Relaxed structures: In3Al2P2As3

One point defect at a time was put into In3Al2P2As3: Al vacancy (site 2 of 2); Al-on-P antisite (site 2 of 2); As vacancy (site 2 of 3). The perfect cell has 30 atoms. Its lattice was held, and the atoms relaxed.

In3Al2P2As3 (Cm), relaxed in r2SCAN (VASP):
{"group": "Cm", "cell": {"a": 7.169, "b": 4.139, "c": 17.054, "beta": 98.06}, "sites": [["Al", "2a", 0.15, 0, 0.4496], ["Al", "2a", 0.3524, 0, 0.0566], ["As", "2a", 0.0042, 0, 0.012], ["As", "2a", 0.0984, 0.5, 0.7967], ["As", "2a", 0.3018, 0.5, 0.4049], ["In", "2a", 0.0473, 0.5, 0.6412], ["In", "2a", 0.2492, 0.5, 0.2483], ["In", "2a", 0.4514, 0.5, 0.8555], ["P", "2a", 0.1967, 0, 0.5892], ["P", "2a", 0.3985, 0, 0.1961]]}

In3Al2P2As3 (Cm), relaxed in PBEsol (VASP):
{"group": "Cm", "cell": {"a": 7.157, "b": 4.132, "c": 17.003, "beta": 98.07}, "sites": [["Al", "2a", 0.1474, 0.5, 0.9435], ["Al", "2a", 0.35, 0.5, 0.5505], ["As", "2a", 0.1983, 0, 0.5952], ["As", "2a", 0.4017, 0, 0.2034], ["As", "2a", 0.4956, 0.5, 0.9882], ["In", "2a", 0.0487, 0, 0.1446], ["In", "2a", 0.2507, 0, 0.7518], ["In", "2a", 0.4529, 0, 0.3589], ["P", "2a", 0.1013, 0.5, 0.8035], ["P", "2a", 0.3033, 0.5, 0.4104]]}

A neutral Al vacancy (site 2 of 2) in In3Al2P2As3 (Cm), 30-atom cell, spin-polarized, relaxed in r2SCAN (VASP):
29
Lattice="0 7.1692 0 -6.2087 3.5846 0 -2.0696 1.1949 16.8852" pbc="T T T"
In -2.064 3.581 2.441
In -4.132 7.17 2.444
In -6.206 10.747 2.444
As -4.133 2.399 3.478
As -6.193 5.965 3.471
As -2.074 5.964 3.478
In -6.132 5.93 6.144
In -4.139 2.487 6.155
In -2.154 5.926 6.155
P -2.07 1.195 6.895
P -6.209 8.364 6.895
P -4.145 4.783 7.228
Al -2.062 1.226 9.256
Al -6.232 8.342 9.256
As -2.091 3.597 9.978
As -4.132 7.231 10.008
As -6.259 10.716 10.008
In -6.195 3.583 12.634
In -2.066 3.582 12.603
In -4.131 7.158 12.634
P -4.126 2.39 13.543
P -6.2 5.969 13.547
P -2.064 5.963 13.543
Al -6.212 5.976 15.907
Al -2.066 5.973 15.9
Al -4.136 9.557 15.9
As -4.136 4.778 16.675
As -6.206 8.368 16.678
As -2.071 8.36 16.678

A neutral Al vacancy (site 2 of 2) in In3Al2P2As3 (Cm), 30-atom cell, spin-polarized, relaxed in PBEsol (VASP):
29
Lattice="0 7.1568 0 -6.198 3.5784 0 -2.066 1.1928 16.8351" pbc="T T T"
In -2.063 3.576 2.439
In -4.13 7.162 2.453
In -6.202 10.731 2.453
As -4.127 2.404 3.495
As -6.184 5.956 3.49
As -2.08 5.951 3.495
In -4.143 2.506 6.174
In -6.112 5.915 6.164
In -2.176 5.913 6.174
P -2.077 1.2 6.888
P -6.21 8.355 6.888
P -4.15 4.782 7.348
Al -2.066 1.198 9.261
Al -6.202 8.348 9.261
As -6.112 3.625 9.901
As -2.148 3.626 9.913
As -4.129 7.059 9.901
In -6.177 3.582 12.539
In -2.064 3.577 12.545
In -4.124 7.137 12.539
P -6.188 5.958 13.479
P -2.055 5.961 13.466
P -4.123 9.534 13.466
Al -6.201 5.966 15.849
Al -2.059 5.968 15.835
Al -4.131 9.534 15.835
As -4.126 4.768 16.619
As -2.07 8.346 16.634
As -6.197 8.355 16.634

A neutral Al-on-P antisite (site 2 of 2) in In3Al2P2As3 (Cm), 30-atom cell, relaxed in r2SCAN (VASP):
30
Lattice="0 7.1692 0 -6.2087 3.5846 0 -2.0696 1.1949 16.8852" pbc="T T T"
In -6.185 3.595 2.416
In -2.088 3.595 2.421
In -4.136 7.144 2.416
As -6.226 5.984 3.394
As -2.045 5.985 3.395
As -4.136 9.532 3.395
In -6.237 5.99 6.023
In -2.047 5.997 6.026
In -4.147 9.528 6.026
P -2.074 1.2 6.912
P -6.216 8.365 6.912
Al -4.139 4.779 6.967
Al -2.072 1.196 9.274
Al -6.211 8.365 9.274
Al -4.139 4.78 9.493
As -2.045 3.57 10.084
As -4.141 7.199 10.082
As -6.236 10.741 10.082
In -2.051 3.574 12.718
In -4.136 7.189 12.717
In -6.224 10.741 12.717
P -4.137 2.405 13.582
P -6.191 5.964 13.576
P -2.082 5.965 13.582
Al -4.139 2.391 15.935
Al -6.207 5.973 15.927
Al -2.071 5.974 15.935
As -2.066 1.196 16.662
As -4.143 4.782 16.669
As -6.208 8.36 16.662

A neutral Al-on-P antisite (site 2 of 2) in In3Al2P2As3 (Cm), 30-atom cell, relaxed in PBEsol (VASP):
30
Lattice="0 7.1568 0 -6.198 3.5784 0 -2.066 1.1928 16.8351" pbc="T T T"
In -6.172 3.586 2.417
In -2.081 3.587 2.419
In -4.125 7.13 2.417
As -6.211 5.971 3.395
As -2.039 5.971 3.396
As -4.125 9.516 3.396
In -6.228 5.981 6.019
In -2.044 5.991 6.024
In -4.144 9.51 6.024
P -2.072 1.202 6.877
Al -4.132 4.771 6.929
P -6.209 8.351 6.877
Al -2.068 1.195 9.236
Al -6.201 8.351 9.236
Al -4.131 4.771 9.467
As -4.135 7.186 10.047
As -6.224 10.723 10.047
As -2.041 3.564 10.051
In -2.049 3.569 12.679
In -4.129 7.175 12.676
In -6.212 10.723 12.676
P -4.131 2.4 13.531
P -6.18 5.954 13.526
P -2.078 5.955 13.531
Al -4.133 2.387 15.889
Al -6.198 5.964 15.881
Al -2.068 5.964 15.889
As -2.064 1.195 16.618
As -4.136 4.774 16.623
As -6.198 8.347 16.618

A neutral As vacancy (site 2 of 3) in In3Al2P2As3 (Cm), 30-atom cell, spin-polarized, relaxed in r2SCAN (VASP):
29
Lattice="0 7.1692 0 -6.2087 3.5846 0 -2.0696 1.1949 16.8852" pbc="T T T"
In -2.081 3.591 2.443
In -4.131 7.174 2.418
In -6.208 10.744 2.418
As -6.201 5.97 3.445
As -2.069 5.985 3.474
As -4.148 9.553 3.474
In -6.172 5.953 6.105
In -2.068 5.988 6.124
In -4.15 9.551 6.124
P -2.057 1.234 7.045
P -6.236 8.334 7.045
P -4.096 4.754 7.075
Al -2.048 8.291 9.402
Al -6.135 8.382 9.402
Al -4.138 4.779 9.452
As -4.124 7.166 10.152
As -6.198 10.743 10.152
In -2.103 3.604 12.004
In -4.157 7.181 12.809
In -6.227 10.763 12.809
P -4.044 2.465 13.469
P -2.088 5.854 13.469
P -6.342 6.051 13.461
Al -4.098 2.426 15.842
Al -2.08 5.92 15.842
Al -6.265 6.007 15.837
As -2.077 8.335 16.638
As -6.187 8.385 16.638
As -4.176 4.801 16.653

A neutral As vacancy (site 2 of 3) in In3Al2P2As3 (Cm), 30-atom cell, spin-polarized, relaxed in PBEsol (VASP):
29
Lattice="0 7.1568 0 -6.198 3.5784 0 -2.066 1.1928 16.8351" pbc="T T T"
In -2.08 3.586 2.443
In -4.12 7.162 2.41
In -6.197 10.722 2.41
As -6.188 5.959 3.432
As -2.065 5.977 3.471
As -4.143 9.535 3.471
In -6.17 5.948 6.089
In -2.07 5.983 6.121
In -4.15 9.537 6.121
P -2.058 1.24 7.031
P -6.235 8.319 7.031
P -4.096 4.751 7.055
Al -2.045 1.181 9.402
Al -4.092 4.748 9.44
Al -6.178 8.337 9.402
As -4.117 7.154 10.117
As -6.188 10.724 10.117
In -2.087 3.591 11.946
In -4.144 7.165 12.761
In -6.212 10.742 12.761
P -4.021 2.465 13.408
P -2.079 5.829 13.408
P -6.335 6.043 13.402
Al -4.083 2.423 15.787
Al -2.074 5.903 15.787
Al -6.254 5.996 15.784
As -4.17 4.793 16.607
As -2.071 8.313 16.586
As -6.169 8.372 16.586
